Computed properties of ZnC2S4 (P21/c)

The starting structure is that of ZnC2O4 (P2_1/c), with O replaced by S.

r2SCAN+D3(BJ): meta-GGA DFT (VASP), gave the structure
rev-vdW-DF2: plane-wave DFT (Quantum ESPRESSO), relaxed for itself
LDA: plane-wave DFT (GPAW), at the r2SCAN+D3(BJ) geometry

Computing times, on virtual CPUs of a shared Intel Xeon server
Method | k-points | One run
r2SCAN+D3(BJ) (VASP) | 6×5×5 | not given
r2SCAN+D3(BJ) (GPAW) | 6×5×5 | 4.4 min on 8 CPUs
rev-vdW-DF2 (Quantum ESPRESSO) | 6×5×5 | not given
LDA (GPAW) | 6×5×5 | 6.8 min on 2 CPUs
r2SCAN+rVV10 (VASP) | 6×5×5 | not given
One run is the wall time to compute the 14-atom cell from scratch, at fixed geometry with those k-points, plus any analysis of its bands, orbitals and charges, which differs between methods.

The formation energy's elemental references include diamond-cubic C and the S8 molecule. The density of states is a broadened average over interpolated bands, and can be 20% or more from the value at the Fermi level itself.

Property | r2SCAN+D3(BJ) | rev-vdW-DF2 | LDA
Band gap (eV) | 0.10 | 0.00 | 0.00
Formation energy (eV/atom) | −0.036 | 0.000 | n/a
Volume per atom (Å³) | 18.42 | 18.44 | n/a
Density of states within 0.4 eV of E_F (states/eV per atom) | n/a | 0.27 | 0.26

data_ZnC2S4
_symmetry_space_group_name_H-M 'P21/c'
_symmetry_Int_Tables_number 14
_cell_length_a 6.288
_cell_length_b 6.1
_cell_length_c 7.579
_cell_angle_alpha 90
_cell_angle_beta 117.46
_cell_angle_gamma 90
loop_
_atom_site_label
_atom_site_fract_x
_atom_site_fract_y
_atom_site_fract_z
C1 0.5284 0.1064 0.0569
S1 0.3255 0.2364 0.1044
S2 0.8013 0.2225 0.1416
Zn1 0 0 0